Relaxed structures: InS

A second layer was laid on a sheet of InS, in different stackings. The atoms and the in-plane lattice relaxed, and the threefold axis kept the layers from sliding.

A sheet of InS, relaxed in PBE+D3(BJ) (VASP):
4
Lattice="3.8706 0 0 -1.9353 3.352 0 0 0 18.1638" pbc="T T F"
S 0 2.235 6.486
In 1.935 1.117 7.683
In 1.935 1.117 10.481
S 0 2.235 11.678

A sheet of InS, two layers, parallel, S over In, relaxed in PBE+D3(BJ) (VASP):
8
Lattice="3.8744 0 0 -1.9372 3.3553 0 0 0 26.378" pbc="T T F"
S 0 0 6.566
In 0 2.237 7.761
In 0 2.237 10.558
S 0 0 11.745
S 0 2.237 14.633
In 1.937 1.118 15.82
In 1.937 1.118 18.617
S 0 2.237 19.811

A sheet of InS, two layers, parallel, S over S, relaxed in PBE+D3(BJ) (VASP):
8
Lattice="3.8669 0 0 -1.9335 3.3489 0 0 0 27.078" pbc="T T F"
S 0 0 6.538
In 0 2.233 7.736
In 0 2.233 10.533
S 0 0 11.73
S 0 0 15.348
In 0 2.233 16.545
In 0 2.233 19.342
S 0 0 20.54

A sheet of InS, two layers, turned 180°, S over S, relaxed in PBE+D3(BJ) (VASP):
8
Lattice="3.867 0 0 -1.9335 3.3489 0 0 0 27.078" pbc="T T F"
S 0 0 6.541
In 0 2.233 7.739
In 0 2.233 10.537
S 0 0 11.733
S 0 0 15.345
In 1.933 1.116 16.541
In 1.933 1.116 19.339
S 0 0 20.537

A sheet of InS, two layers, turned 180°, S over a hollow, relaxed in PBE+D3(BJ) (VASP):
8
Lattice="3.875 0 0 -1.9375 3.3558 0 0 0 26.378" pbc="T T F"
S 0 0 6.59
In 0 2.237 7.784
In 0 2.237 10.581
S 0 0 11.768
S 1.937 1.119 14.61
In 0 2.237 15.797
In 0 2.237 18.594
S 1.937 1.119 19.788
